Crystal record: SrInSnH (P3m1)

The starting structure is a calculated one, made by putting other elements into a structure from the Materials Project or the Crystallography Open Database and relaxing it with the learned potential PET-OMat.

HSE06: hybrid DFT (VASP), gave the structure
G0W0@HSE06: many-body GW (VASP), at the HSE06 geometry
r2SCAN: meta-GGA DFT (VASP), relaxed for itself

Computing times, on virtual CPUs of a shared Intel Xeon server
Method | k-points | One run
HSE06 (VASP) | 5×5×4 | 6.4 min on 6 CPUs
r2SCAN (VASP) | 7×7×6 | 98 s on 1 CPU
r2SCAN+rVV10 (VASP) | 7×7×6 | 3.6 min on 1 CPU
MGGAC (VASP) | 7×7×6 | 2.7 min on 1 CPU
B3PW91 (VASP) | 4×4×3 | 4.1 min on 1 CPU
G0W0@HSE06 (VASP) | 3×3×2 | 3.8 min on 12 CPUs
evGW0@r2SCAN (VASP) | 3×3×2 | 6.4 min on 6 CPUs
RPA@r2SCAN (VASP) | n/a | 69 min on 8 CPUs
One run is the wall time to compute the 4-atom cell from scratch, at fixed geometry with those k-points, plus any analysis of its bands, orbitals and charges, which differs between methods. Semilocal runs correct the energies, forces and stresses of HSE06 (VASP) for a coarse k-mesh, and a single run's time leaves them out. The RPA's time for a cell covers about twenty starts of its program, on the primitive cell and several k-meshes, which count as one run.

The G0W0@HSE06 k-mesh misses a band edge, which was reached by a step of 0.26 eV along the r2SCAN bands.

The crystal is trigonal (P3m1). Its primitive cell in POSCAR format:
SrInSnH
1.0
4.6687 0 0
-2.3343 4.0432 0
0 0 5.2531
H Sr In Sn
1 1 1 1
Direct
0.3333 0.6667 0.0608
0 0 0.9986
0.3333 0.6667 0.4262
0.6667 0.3333 0.5788

Sr has 3 H at 2.72 Å.

At 0 K, PBEsol in the program Quantum ESPRESSO finds no imaginary vibration at the zone centre. The RPA's numerical error is about 5 meV per atom in a crystal with a clear gap and 15 in one without, or at times three times that, so it doesn't resolve smaller differences. In RPA@r2SCAN (VASP), at the HSE06 geometry, this crystal's formation energy from the elements is −0.422 eV/atom.

Band gap (eV): HSE06 gives 0.79, G0W0@HSE06 gives 0.92, r2SCAN gives 0.66
Formation energy (eV/atom): HSE06 gives −0.427, r2SCAN gives −0.491
Volume per atom (Å³): HSE06 gives 24.79, r2SCAN gives 24.81
Harmonic-mean electron mass (m_e): r2SCAN gives 0.202
Harmonic-mean hole mass (m_e): r2SCAN gives 0.09

In HSE06 the gap is indirect; the valence edge is mainly Sn p and In p. The self-consistent evGW0@r2SCAN in the program VASP gives a band gap of 0.88 eV. All-electron LDA (VWN) in the program FLEUR disagrees on the band gap, giving 0.31 eV. LDA in the program GPAW disagrees on the band gap, giving 0.33 eV.